Relaxed structures: IrCuAl2

One point defect at a time was put into strained IrCuAl2: Cu vacancy; Ir vacancy. The perfect cell has 32 atoms. Its lattice was held, and the atoms relaxed.

IrCuAl2 (Pmmm), under -3% of biaxial strain in the (100) plane, relaxed in PBE (Quantum ESPRESSO):
{"group": "Pmmm", "cell": {"a": 2.907, "b": 3.151, "c": 5.851}, "sites": [["Al", "2q", 0, 0, 0.2475], ["Cu", "1f", 0.5, 0.5, 0], ["Ir", "1h", 0.5, 0.5, 0.5]]}

A neutral Cu vacancy in IrCuAl2 (Pmmm), under -3% of biaxial strain in the (100) plane, 32-atom cell, relaxed in PBE (Quantum ESPRESSO):
{"group": "Fmmm", "cell": {"a": 11.627, "b": 11.701, "c": 12.605}, "sites": [["Al", "32p", 0.122, 0.1218, 0.3795], ["Al", "32p", 0.1255, 0.1233, 0.1269], ["Cu", "4a", 0, 0, 0], ["Cu", "8d", 0.25, 0, 0.25], ["Cu", "8g", 0.2486, 0, 0], ["Cu", "8i", 0, 0, 0.2544], ["Ir", "8c", 0, 0.25, 0.25], ["Ir", "8e", 0.25, 0.25, 0], ["Ir", "8f", 0.25, 0.25, 0.25], ["Ir", "8h", 0, 0.2445, 0]]}

A neutral Ir vacancy in IrCuAl2 (Pmmm), under -3% of biaxial strain in the (100) plane, 32-atom cell, relaxed in PBE (Quantum ESPRESSO):
{"group": "Fmmm", "cell": {"a": 11.627, "b": 11.701, "c": 12.605}, "sites": [["Al", "32p", 0.1201, 0.1212, 0.1197], ["Al", "32p", 0.126, 0.1265, 0.3743], ["Cu", "8c", 0, 0.25, 0.25], ["Cu", "8e", 0.25, 0.25, 0], ["Cu", "8f", 0.25, 0.25, 0.25], ["Cu", "8h", 0, 0.2474, 0.5], ["Ir", "4b", 0, 0, 0.5], ["Ir", "8d", 0.25, 0, 0.25], ["Ir", "8g", 0.2496, 0, 0], ["Ir", "8i", 0, 0, 0.2512]]}
